Relaxed structures: SiSb4Te7

Biaxial strain was applied to SiSb4Te7 in the (0001) plane. Positive strain is tensile. Indices refer to the conventional cell of the ordered crystal (P-3m1). The atoms and the rest of the lattice relaxed, so that the only stress is the imposed one.

SiSb4Te7 (P-3m1), relaxed in rev-vdW-DF2 (VASP):
{"group": "P-3m1", "cell": {"a": 4.278, "c": 23.626}, "sites": [["Sb", "2d", "1/3", "2/3", 0.1533], ["Sb", "2d", "1/3", "2/3", 0.4154], ["Si", "1a", 0, 0, 0], ["Te", "1b", 0, 0, 0.5], ["Te", "2c", 0, 0, 0.2269], ["Te", "2d", "1/3", "2/3", 0.6583], ["Te", "2d", "1/3", "2/3", 0.9325]]}

SiSb4Te7 (P-3m1), -2.4% biaxial strain in the (0001) plane, relaxed in r2SCAN+rVV10 (VASP):
{"group": "P-3m1", "cell": {"a": 4.149, "c": 24.703}, "sites": [["Sb", "2d", "1/3", "2/3", 0.1493], ["Sb", "2d", "1/3", "2/3", 0.4176], ["Si", "1a", 0, 0, 0], ["Te", "1b", 0, 0, 0.5], ["Te", "2c", 0, 0, 0.2205], ["Te", "2d", "1/3", "2/3", 0.6537], ["Te", "2d", "1/3", "2/3", 0.9346]]}

SiSb4Te7 (P-3m1), -2.4% biaxial strain in the (0001) plane, relaxed in rev-vdW-DF2 (VASP):
{"group": "P-3m1", "cell": {"a": 4.176, "c": 24.238}, "sites": [["Sb", "2d", "1/3", "2/3", 0.1524], ["Sb", "2d", "1/3", "2/3", 0.4158], ["Si", "1a", 0, 0, 0], ["Te", "1b", 0, 0, 0.5], ["Te", "2c", 0, 0, 0.2258], ["Te", "2d", "1/3", "2/3", 0.6578], ["Te", "2d", "1/3", "2/3", 0.9333]]}

SiSb4Te7 (P-3m1), -1.2% biaxial strain in the (0001) plane, relaxed in r2SCAN+rVV10 (VASP):
{"group": "P-3m1", "cell": {"a": 4.2, "c": 24.397}, "sites": [["Sb", "2d", "1/3", "2/3", 0.1497], ["Sb", "2d", "1/3", "2/3", 0.4175], ["Si", "1a", 0, 0, 0], ["Te", "1b", 0, 0, 0.5], ["Te", "2c", 0, 0, 0.221], ["Te", "2d", "1/3", "2/3", 0.6539], ["Te", "2d", "1/3", "2/3", 0.9343]]}

SiSb4Te7 (P-3m1), -1.2% biaxial strain in the (0001) plane, relaxed in rev-vdW-DF2 (VASP):
{"group": "P-3m1", "cell": {"a": 4.227, "c": 23.927}, "sites": [["Sb", "2d", "1/3", "2/3", 0.1528], ["Sb", "2d", "1/3", "2/3", 0.4156], ["Si", "1a", 0, 0, 0], ["Te", "1b", 0, 0, 0.5], ["Te", "2c", 0, 0, 0.2264], ["Te", "2d", "1/3", "2/3", 0.658], ["Te", "2d", "1/3", "2/3", 0.9329]]}

SiSb4Te7 (P-3m1), +1.2% biaxial strain in the (0001) plane, relaxed in r2SCAN+rVV10 (VASP):
{"group": "P-3m1", "cell": {"a": 4.302, "c": 23.775}, "sites": [["Sb", "2d", "1/3", "2/3", 0.1508], ["Sb", "2d", "1/3", "2/3", 0.4171], ["Si", "1a", 0, 0, 0], ["Te", "1b", 0, 0, 0.5], ["Te", "2c", 0, 0, 0.2222], ["Te", "2d", "1/3", "2/3", 0.6545], ["Te", "2d", "1/3", "2/3", 0.9335]]}

SiSb4Te7 (P-3m1), +1.2% biaxial strain in the (0001) plane, relaxed in rev-vdW-DF2 (VASP):
{"group": "P-3m1", "cell": {"a": 4.33, "c": 23.323}, "sites": [["Sb", "2d", "1/3", "2/3", 0.1538], ["Sb", "2d", "1/3", "2/3", 0.4152], ["Si", "1a", 0, 0, 0], ["Te", "1b", 0, 0, 0.5], ["Te", "2c", 0, 0, 0.2275], ["Te", "2d", "1/3", "2/3", 0.6585], ["Te", "2d", "1/3", "2/3", 0.9322]]}

SiSb4Te7 (P-3m1), +2.4% biaxial strain in the (0001) plane, relaxed in r2SCAN+rVV10 (VASP):
{"group": "P-3m1", "cell": {"a": 4.353, "c": 23.456}, "sites": [["Sb", "2d", "1/3", "2/3", 0.1514], ["Sb", "2d", "1/3", "2/3", 0.4168], ["Si", "1a", 0, 0, 0], ["Te", "1b", 0, 0, 0.5], ["Te", "2c", 0, 0, 0.223], ["Te", "2d", "1/3", "2/3", 0.6548], ["Te", "2d", "1/3", "2/3", 0.933]]}

SiSb4Te7 (P-3m1), +2.4% biaxial strain in the (0001) plane, relaxed in rev-vdW-DF2 (VASP):
{"group": "P-3m1", "cell": {"a": 4.381, "c": 23.03}, "sites": [["Sb", "2d", "1/3", "2/3", 0.1542], ["Sb", "2d", "1/3", "2/3", 0.4151], ["Si", "1a", 0, 0, 0], ["Te", "1b", 0, 0, 0.5], ["Te", "2c", 0, 0, 0.2279], ["Te", "2d", "1/3", "2/3", 0.6587], ["Te", "2d", "1/3", "2/3", 0.9318]]}

SiSb4Te7 (P-3m1), +2.4% biaxial strain in the (0001) plane, other dimensions held, relaxed in r2SCAN+rVV10 (VASP):
{"group": "P-3m1", "cell": {"a": 4.353, "c": 24.091}, "sites": [["Sb", "2d", "1/3", "2/3", 0.149], ["Sb", "2d", "1/3", "2/3", 0.4183], ["Si", "1a", 0, 0, 0], ["Te", "1b", 0, 0, 0.5], ["Te", "2c", 0, 0, 0.2188], ["Te", "2d", "1/3", "2/3", 0.6517], ["Te", "2d", "1/3", "2/3", 0.9341]]}

SiSb4Te7 (P-3m1), +2.4% biaxial strain in the (0001) plane, other dimensions held, relaxed in rev-vdW-DF2 (VASP):
{"group": "P-3m1", "cell": {"a": 4.381, "c": 23.622}, "sites": [["Sb", "2d", "1/3", "2/3", 0.1525], ["Sb", "2d", "1/3", "2/3", 0.4162], ["Si", "1a", 0, 0, 0], ["Te", "1b", 0, 0, 0.5], ["Te", "2c", 0, 0, 0.2247], ["Te", "2d", "1/3", "2/3", 0.656], ["Te", "2d", "1/3", "2/3", 0.9326]]}
